Relaxed structures: Sn2ZnCdTe4

Biaxial strain was applied to Sn2ZnCdTe4 in the (0001) plane. Positive strain is tensile. The atoms and the rest of the lattice relaxed, so that the only stress is the imposed one.

Sn2ZnCdTe4 (P3m1), relaxed in r2SCAN+rVV10 (VASP):
{"group": "P3m1", "cell": {"a": 4.331, "c": 17.086}, "sites": [["Cd", "1b", "1/3", "2/3", 0.3396], ["Sn", "1b", "1/3", "2/3", 0.171], ["Sn", "1c", "2/3", "1/3", 0.6834], ["Te", "1b", "1/3", "2/3", 0.5928], ["Te", "1b", "1/3", "2/3", 0.8862], ["Te", "1c", "2/3", "1/3", 0.0802], ["Te", "1c", "2/3", "1/3", 0.4032], ["Zn", "1c", "2/3", "1/3", 0.8436]]}

Sn2ZnCdTe4 (P3m1), relaxed in rev-vdW-DF2 (VASP):
{"group": "P3m1", "cell": {"a": 4.359, "c": 17.035}, "sites": [["Cd", "1b", "1/3", "2/3", 0.3411], ["Sn", "1b", "1/3", "2/3", 0.1705], ["Sn", "1c", "2/3", "1/3", 0.6818], ["Te", "1b", "1/3", "2/3", 0.5899], ["Te", "1b", "1/3", "2/3", 0.8884], ["Te", "1c", "2/3", "1/3", 0.0785], ["Te", "1c", "2/3", "1/3", 0.4058], ["Zn", "1c", "2/3", "1/3", 0.844]]}

Sn2ZnCdTe4 (P3m1), -1% biaxial strain in the (0001) plane, relaxed in r2SCAN+rVV10 (VASP):
{"group": "P3m1", "cell": {"a": 4.288, "c": 17.18}, "sites": [["Cd", "1b", "1/3", "2/3", 0.3388], ["Sn", "1b", "1/3", "2/3", 0.1716], ["Sn", "1c", "2/3", "1/3", 0.6834], ["Te", "1b", "1/3", "2/3", 0.5921], ["Te", "1b", "1/3", "2/3", 0.887], ["Te", "1c", "2/3", "1/3", 0.0801], ["Te", "1c", "2/3", "1/3", 0.4049], ["Zn", "1c", "2/3", "1/3", 0.8421]]}

Sn2ZnCdTe4 (P3m1), -1% biaxial strain in the (0001) plane, relaxed in rev-vdW-DF2 (VASP):
{"group": "P3m1", "cell": {"a": 4.316, "c": 17.126}, "sites": [["Cd", "1b", "1/3", "2/3", 0.3402], ["Sn", "1b", "1/3", "2/3", 0.171], ["Sn", "1c", "2/3", "1/3", 0.6819], ["Te", "1b", "1/3", "2/3", 0.5893], ["Te", "1b", "1/3", "2/3", 0.8893], ["Te", "1c", "2/3", "1/3", 0.0782], ["Te", "1c", "2/3", "1/3", 0.4073], ["Zn", "1c", "2/3", "1/3", 0.8428]]}

Sn2ZnCdTe4 (P3m1), +1% biaxial strain in the (0001) plane, relaxed in r2SCAN+rVV10 (VASP):
{"group": "P3m1", "cell": {"a": 4.374, "c": 16.991}, "sites": [["Cd", "1b", "1/3", "2/3", 0.3409], ["Sn", "1b", "1/3", "2/3", 0.1709], ["Sn", "1c", "2/3", "1/3", 0.6829], ["Te", "1b", "1/3", "2/3", 0.5931], ["Te", "1b", "1/3", "2/3", 0.885], ["Te", "1c", "2/3", "1/3", 0.0809], ["Te", "1c", "2/3", "1/3", 0.4021], ["Zn", "1c", "2/3", "1/3", 0.8442]]}

Sn2ZnCdTe4 (P3m1), +1% biaxial strain in the (0001) plane, relaxed in rev-vdW-DF2 (VASP):
{"group": "P3m1", "cell": {"a": 4.403, "c": 16.942}, "sites": [["Cd", "1b", "1/3", "2/3", 0.342], ["Sn", "1b", "1/3", "2/3", 0.1701], ["Sn", "1c", "2/3", "1/3", 0.6816], ["Te", "1b", "1/3", "2/3", 0.5906], ["Te", "1b", "1/3", "2/3", 0.8874], ["Te", "1c", "2/3", "1/3", 0.0788], ["Te", "1c", "2/3", "1/3", 0.4043], ["Zn", "1c", "2/3", "1/3", 0.8451]]}

Sn2ZnCdTe4 (P3m1), +2% biaxial strain in the (0001) plane, relaxed in r2SCAN+rVV10 (VASP):
{"group": "P3m1", "cell": {"a": 4.418, "c": 16.886}, "sites": [["Cd", "1b", "1/3", "2/3", 0.3422], ["Sn", "1b", "1/3", "2/3", 0.1707], ["Sn", "1c", "2/3", "1/3", 0.6825], ["Te", "1b", "1/3", "2/3", 0.5935], ["Te", "1b", "1/3", "2/3", 0.884], ["Te", "1c", "2/3", "1/3", 0.0814], ["Te", "1c", "2/3", "1/3", 0.4008], ["Zn", "1c", "2/3", "1/3", 0.845]]}

Sn2ZnCdTe4 (P3m1), +2% biaxial strain in the (0001) plane, relaxed in rev-vdW-DF2 (VASP):
{"group": "P3m1", "cell": {"a": 4.447, "c": 16.844}, "sites": [["Cd", "1b", "1/3", "2/3", 0.3432], ["Sn", "1b", "1/3", "2/3", 0.1697], ["Sn", "1c", "2/3", "1/3", 0.6813], ["Te", "1b", "1/3", "2/3", 0.5911], ["Te", "1b", "1/3", "2/3", 0.8864], ["Te", "1c", "2/3", "1/3", 0.0793], ["Te", "1c", "2/3", "1/3", 0.4029], ["Zn", "1c", "2/3", "1/3", 0.8461]]}

Sn2ZnCdTe4 (P3m1), +2% biaxial strain in the (0001) plane, other dimensions held, relaxed in r2SCAN+rVV10 (VASP):
{"group": "P3m1", "cell": {"a": 4.418, "c": 17.085}, "sites": [["Cd", "1b", "1/3", "2/3", 0.3416], ["Sn", "1b", "1/3", "2/3", 0.1712], ["Sn", "1c", "2/3", "1/3", 0.6829], ["Te", "1b", "1/3", "2/3", 0.5946], ["Te", "1b", "1/3", "2/3", 0.883], ["Te", "1c", "2/3", "1/3", 0.0826], ["Te", "1c", "2/3", "1/3", 0.3997], ["Zn", "1c", "2/3", "1/3", 0.8443]]}

Sn2ZnCdTe4 (P3m1), +2% biaxial strain in the (0001) plane, other dimensions held, relaxed in rev-vdW-DF2 (VASP):
{"group": "P3m1", "cell": {"a": 4.447, "c": 17.038}, "sites": [["Cd", "1b", "1/3", "2/3", 0.3427], ["Sn", "1b", "1/3", "2/3", 0.1703], ["Sn", "1c", "2/3", "1/3", 0.6816], ["Te", "1b", "1/3", "2/3", 0.5921], ["Te", "1b", "1/3", "2/3", 0.8855], ["Te", "1c", "2/3", "1/3", 0.0805], ["Te", "1c", "2/3", "1/3", 0.4019], ["Zn", "1c", "2/3", "1/3", 0.8454]]}
